Relaxed structures: LaNiBi

In LaNiBi, a fraction x of the La atoms was replaced by Ce. Every composition used one cell of 12 atoms with 4 of these sites, and the atoms and the lattice relaxed.

LaNiBi (F-43m), relaxed in PBEsol (VASP):
{"group": "F-43m", "cell": {"a": 6.627}, "sites": [["Bi", "4b", 0, 0, 0.5], ["La", "4a", 0, 0, 0], ["Ni", "4c", 0.25, 0.25, 0.25]]}

CeNiBi (F-43m), spin-polarized, relaxed in PBEsol (VASP):
{"group": "F-43m", "cell": {"a": 6.498}, "sites": [["Bi", "4b", 0, 0, 0.5], ["Ce", "4a", 0, 0, 0], ["Ni", "4c", 0.25, 0.25, 0.25]]}
